Relaxed structures: Ba2In2O5

In Ba2In2O5, one In atom in 8 (4-fold site) was replaced by Al, Ti or Tl. All runs used one cell of 36 atoms, in which the atoms and the lattice relaxed.

Al substituting for In (4-fold site) in Ba2In2O5 (Ima2), 1 in 8, relaxed in r2SCAN (VASP):
36
Lattice="0 6.1568 5.983 0 -6.1525 5.9786 8.1872 -3.0763 2.9893" pbc="T T T"
O 2.229 0.392 2.819
In 4.094 -0.377 3.049
O 0.202 -1.501 4.497
O 7.986 -1.501 4.497
O 4.094 -0.947 5.051
O 2.235 -3.494 5.823
O 5.952 -3.494 5.823
O 2.511 2.771 5.865
Ba 1.803 -6.103 6.007
Ba 6.384 -6.103 6.007
In 0.018 -3.073 5.965
In 8.17 -3.073 5.965
Ba 1.852 0.158 5.988
Ba 6.335 0.158 5.988
In 4.094 -2.729 6.116
O 0.118 -1.543 7.502
O 8.069 -1.543 7.502
O 0.179 4.581 7.483
O 4.094 4.04 7.876
O 4.094 -2.213 8.123
O 5.958 -5.761 8.797
O 2.25 0.365 8.877
O 5.937 0.365 8.877
Ba 1.805 -3.166 9.023
Ba 6.383 -3.166 9.023
In 0.003 0.013 8.966
In 8.184 0.013 8.966
Ba 1.849 3.004 8.953
Ba 6.338 3.004 8.953
In 4.094 -0.431 9.189
O 0.109 -1.505 10.478
O 8.078 -1.505 10.478
O 4.094 -1.067 11.177
O 5.677 -3.381 11.843
Al 4.094 -2.603 12.12
O 8.008 -1.571 13.461

Al substituting for In (4-fold site) in Ba2In2O5 (Ima2), 1 in 8, relaxed in PBEsol (VASP):
36
Lattice="0 6.1504 5.9532 0 -6.1435 5.946 8.105 -3.0717 2.973" pbc="T T T"
O 2.212 0.419 2.768
In 4.053 -0.392 3.039
O 0.214 -1.49 4.48
O 7.891 -1.49 4.48
O 4.053 -0.898 5.063
O 2.215 -3.507 5.757
O 5.89 -3.507 5.757
O 2.466 2.76 5.821
In 0.011 -3.067 5.933
In 8.094 -3.067 5.933
In 0.021 3.086 5.946
Ba 1.778 -6.08 5.971
Ba 6.327 -6.08 5.971
Ba 1.822 0.167 5.97
Ba 6.283 0.167 5.97
In 4.053 -2.708 6.086
O 0.122 -1.547 7.467
O 7.983 -1.547 7.467
O 0.19 4.573 7.452
O 4.053 3.992 7.872
O 4.053 -2.242 8.108
O 5.893 -5.725 8.715
O 2.225 0.382 8.802
O 5.88 0.382 8.802
Ba 1.821 2.982 8.916
Ba 6.285 2.982 8.916
Ba 1.777 -3.169 8.973
Ba 6.328 -3.169 8.973
In 4.053 -0.438 9.144
O 0.119 -1.496 10.428
O 7.986 -1.496 10.428
O 4.053 -1.039 11.148
O 5.639 -3.384 11.767
In 8.084 -3.058 11.892
Al 4.053 -2.6 12.062
O 7.915 -1.57 13.398

Ti substituting for In (4-fold site) in Ba2In2O5 (Ima2), 1 in 8, relaxed in r2SCAN (VASP):
36
Lattice="0 6.1102 5.9708 0 -6.1169 5.9777 8.4374 -3.0584 2.9889" pbc="T T T"
O 2.243 0.275 2.874
In 4.219 -0.263 3.095
O 0.137 -1.513 4.477
O 8.3 -1.513 4.477
O 4.219 -0.94 5.085
O 2.652 2.674 5.819
O 2.238 -3.368 5.866
O 6.199 -3.368 5.866
Ba 1.876 0.073 5.93
Ba 6.562 0.073 5.93
Ba 1.831 -6.019 6.012
Ba 6.606 -6.019 6.012
In 0.02 -3.058 5.959
In 8.417 -3.058 5.959
In 4.219 -2.78 6.118
O 0.168 4.538 7.446
O 0.103 -1.526 7.493
O 8.334 -1.526 7.493
O 4.219 4.002 7.927
O 4.219 -2.238 8.16
O 6.194 -5.842 8.852
In 0.141 0.008 8.946
In 8.297 0.008 8.946
O 2.333 0.367 8.87
O 6.105 0.367 8.87
Ba 1.845 -3.17 8.971
Ba 6.593 -3.17 8.971
Ba 1.873 3.034 8.963
Ba 6.564 3.034 8.963
In 4.219 -0.386 9.107
O 0.129 -1.508 10.462
O 8.308 -1.508 10.462
O 4.219 -1.007 11.155
O 5.786 -3.443 11.797
Ti 4.219 -2.6 12.112
O 8.269 -1.579 13.423

Ti substituting for In (4-fold site) in Ba2In2O5 (Ima2), 1 in 8, relaxed in PBEsol (VASP):
36
Lattice="0 6.1121 5.9408 0 -6.1219 5.9509 8.3438 -3.061 2.9754" pbc="T T T"
O 2.23 0.316 2.824
In 4.172 -0.292 3.099
O 0.156 -1.51 4.46
O 8.188 -1.51 4.46
O 4.172 -0.88 5.119
O 2.236 -3.419 5.8
O 6.107 -3.419 5.8
O 2.613 2.673 5.776
In 0.027 -3.064 5.929
In 8.317 -3.064 5.929
Ba 1.842 0.106 5.908
Ba 6.502 0.106 5.908
Ba 1.808 -6.022 5.991
Ba 6.536 -6.022 5.991
In 4.172 -2.745 6.104
O 0.177 4.533 7.416
O 0.114 -1.537 7.459
O 8.23 -1.537 7.459
O 4.172 3.965 7.911
O 4.172 -2.293 8.168
O 6.114 -5.806 8.774
O 2.315 0.394 8.784
O 6.029 0.394 8.784
Ba 1.814 -3.188 8.939
Ba 6.53 -3.188 8.939
In 0.137 0.005 8.904
In 8.207 0.005 8.904
Ba 1.845 3.012 8.918
Ba 6.499 3.012 8.918
In 4.172 -0.412 9.064
O 0.143 -1.508 10.418
O 8.201 -1.508 10.418
O 4.172 -1 11.128
O 5.731 -3.449 11.727
Ti 4.172 -2.605 12.06
O 8.167 -1.589 13.367

Tl substituting for In (4-fold site) in Ba2In2O5 (Ima2), 1 in 8, relaxed in r2SCAN (VASP):
36
Lattice="0 6.1243 5.9851 0 -6.1234 5.9842 8.4239 -3.0617 2.9921" pbc="T T T"
O 4.212 -2.289 2.291
O 2.309 0.311 2.853
In 4.212 -0.398 3.169
O 0.119 -1.504 4.48
O 8.305 -1.504 4.48
O 4.212 -0.769 5.242
O 2.316 -3.375 5.836
O 6.108 -3.375 5.836
O 2.224 2.754 5.834
Ba 1.849 -6.048 6
Ba 6.575 -6.048 6
In 0.019 -3.064 5.951
In 8.405 -3.064 5.951
Ba 1.818 0.087 5.965
Ba 6.606 0.087 5.965
In 4.212 -2.66 6.148
O 0.142 -1.553 7.467
O 8.281 -1.553 7.467
O 0.108 4.572 7.471
O 4.212 -2.267 8.215
O 6.115 -5.813 8.837
O 2.319 0.336 8.779
O 6.105 0.336 8.779
In 0.061 0.01 8.943
In 8.363 0.01 8.943
Ba 1.832 -3.159 8.969
Ba 6.592 -3.159 8.969
Ba 1.825 2.987 8.96
Ba 6.599 2.987 8.96
In 4.212 -0.379 9.125
O 0.148 -1.504 10.456
O 8.276 -1.504 10.456
O 4.212 -0.748 11.182
O 6.2 -3.37 11.819
Tl 4.212 -2.791 12.08
O 8.316 -1.551 13.455

Tl substituting for In (4-fold site) in Ba2In2O5 (Ima2), 1 in 8, relaxed in PBEsol (VASP):
36
Lattice="0 6.1254 5.9568 0 -6.1255 5.9568 8.3247 -3.0628 2.9784" pbc="T T T"
O 4.162 -2.306 2.301
O 2.283 0.344 2.811
In 4.162 -0.403 3.155
O 0.134 -1.5 4.468
O 8.19 -1.5 4.468
O 4.162 -0.759 5.23
O 2.288 -3.411 5.78
O 6.036 -3.411 5.78
O 2.2 2.708 5.771
In 0.013 -3.064 5.928
In 8.312 -3.064 5.928
Ba 1.794 0.096 5.948
Ba 6.531 0.096 5.948
Ba 1.818 -6.031 5.979
Ba 6.506 -6.031 5.979
In 4.162 -2.658 6.119
O 0.157 -1.561 7.441
O 8.168 -1.561 7.441
O 0.128 4.566 7.445
O 4.162 -2.282 8.191
O 2.292 0.368 8.711
O 6.033 0.368 8.711
O 6.042 -5.781 8.768
Ba 1.805 -3.171 8.936
Ba 6.52 -3.171 8.936
In 0.052 0.008 8.906
In 8.272 0.008 8.906
Ba 1.798 2.971 8.931
Ba 6.527 2.971 8.931
In 4.162 -0.385 9.081
O 0.164 -1.499 10.418
O 8.161 -1.499 10.418
O 4.162 -0.725 11.146
O 6.125 -3.417 11.728
Tl 4.162 -2.76 12.034
O 8.197 -1.559 13.402
